Relaxed structures: Ta3NbV

Films of Ta3NbV with (100) faces were cut to different thicknesses. Each has the bulk's composition, and bare surfaces. Indices refer to the conventional cell of the ordered crystal (C2/m). The in-plane lattice was held at the bulk's, and all atoms relaxed.

The (100) surface of Ta3NbV (C2/m), 6.6 Å film, relaxed in r2SCAN:
10
Lattice="4.5712 0 0 0 5.6413 0 0 0 18.265" pbc="T T F"
Nb 2.286 1.574 6.54
Ta 2.286 4.35 6.687
Ta 0 0.437 7.755
V 0 3.286 7.859
Ta 2.286 2.35 9.072
Ta 2.286 5.151 9.193
V 0 4.215 10.406
Ta 0 1.423 10.51
Ta 2.286 3.151 11.578
Nb 2.286 0.286 11.725

The (100) surface of Ta3NbV (C2/m), 6.6 Å film, relaxed in PBEsol:
10
Lattice="4.5449 0 0 0 5.5892 0 0 0 18.265" pbc="T T F"
Nb 2.272 1.537 6.582
Ta 2.272 4.295 6.695
Ta 0 0.426 7.767
V 0 3.253 7.867
Ta 2.272 2.328 9.082
Ta 2.272 5.104 9.183
V 0 4.179 10.399
Ta 0 1.417 10.498
Ta 2.272 3.137 11.57
Nb 2.272 0.305 11.683

The (100) surface of Ta3NbV (C2/m), 13.2 Å film, relaxed in r2SCAN:
20
Lattice="4.5712 0 0 0 5.6413 0 0 0 24.8543" pbc="T T F"
Nb 2.286 1.486 6.476
Ta 2.286 4.27 6.691
Ta 0 0.458 7.739
V 0 3.292 7.935
Ta 2.286 2.381 9.028
Ta 2.286 5.171 9.142
Ta 0 1.393 10.428
V 0 4.186 10.37
Nb 2.286 0.446 11.745
Ta 2.286 3.306 11.774
Nb 0 2.344 13.109
Ta 0 5.125 13.081
Ta 2.286 1.397 14.427
V 2.286 4.245 14.484
Ta 0 3.26 15.713
Ta 0 0.409 15.827
V 2.286 5.139 16.919
Ta 2.286 2.332 17.116
Ta 0 4.162 18.163
Nb 0 1.304 18.378

The (100) surface of Ta3NbV (C2/m), 13.2 Å film, relaxed in PBEsol:
20
Lattice="4.5449 0 0 0 5.5892 0 0 0 24.8543" pbc="T T F"
Nb 2.272 1.473 6.55
Ta 2.272 4.231 6.717
Ta 0 0.449 7.779
V 0 3.266 7.953
Ta 2.272 2.361 9.066
Ta 2.272 5.124 9.165
Ta 0 1.384 10.443
V 0 4.15 10.384
Nb 2.272 0.438 11.755
Ta 2.272 3.272 11.774
Nb 0 2.327 13.1
Ta 0 5.081 13.08
Ta 2.272 1.38 14.411
V 2.272 4.203 14.471
Ta 0 3.229 15.689
Ta 0 0.403 15.788
V 2.272 5.087 16.901
Ta 2.272 2.315 17.075
Ta 0 4.123 18.137
Nb 0 1.292 18.304

The (100) surface of Ta3NbV (C2/m), 19.8 Å film, relaxed in r2SCAN:
30
Lattice="4.5712 0 0 0 5.6413 0 0 0 31.4436" pbc="T T F"
Nb 2.286 1.478 6.469
Ta 2.286 4.27 6.67
Ta 0 0.439 7.723
V 0 3.281 7.903
Ta 2.286 2.373 9.009
Ta 2.286 5.165 9.117
Ta 0 1.39 10.417
V 0 4.181 10.356
Nb 2.286 0.424 11.723
Ta 2.286 3.295 11.733
Nb 0 2.344 13.063
Ta 0 5.123 13.056
Ta 2.286 1.39 14.413
V 2.286 4.245 14.48
Ta 0 3.302 15.672
Ta 0 0.418 15.771
Ta 2.286 2.33 17.03
V 2.286 5.116 16.964
Nb 0 1.376 18.381
Ta 0 4.238 18.387
Ta 2.286 0.425 19.711
Nb 2.286 3.296 19.721
Ta 0 2.33 21.026
V 0 5.181 21.088
Ta 2.286 4.196 22.327
Ta 2.286 1.347 22.435
V 0 0.439 23.54
Ta 0 3.281 23.72
Ta 2.286 5.091 24.773
Nb 2.286 2.242 24.974

The (100) surface of Ta3NbV (C2/m), 19.8 Å film, relaxed in PBEsol:
30
Lattice="4.5449 0 0 0 5.5892 0 0 0 31.4436" pbc="T T F"
Nb 2.272 1.463 6.564
Ta 2.272 4.226 6.719
Ta 0 0.427 7.784
V 0 3.251 7.948
Ta 2.272 2.349 9.071
Ta 2.272 5.114 9.164
V 0 4.142 10.39
Ta 0 1.375 10.455
Nb 2.272 0.418 11.757
Ta 2.272 3.26 11.761
Nb 0 2.321 13.083
Ta 0 5.075 13.078
Ta 2.272 1.373 14.421
V 2.272 4.202 14.485
Ta 0 3.271 15.677
Ta 0 0.414 15.766
Ta 2.272 2.313 17.022
V 2.272 5.073 16.959
Nb 0 1.365 18.361
Ta 0 4.2 18.365
Ta 2.272 0.426 19.683
Nb 2.272 3.268 19.687
Ta 0 2.31 20.989
V 0 5.133 21.054
Ta 2.272 4.161 22.28
Ta 2.272 1.336 22.373
V 0 0.434 23.496
Ta 0 3.259 23.659
Ta 2.272 5.049 24.724
Nb 2.272 2.222 24.88
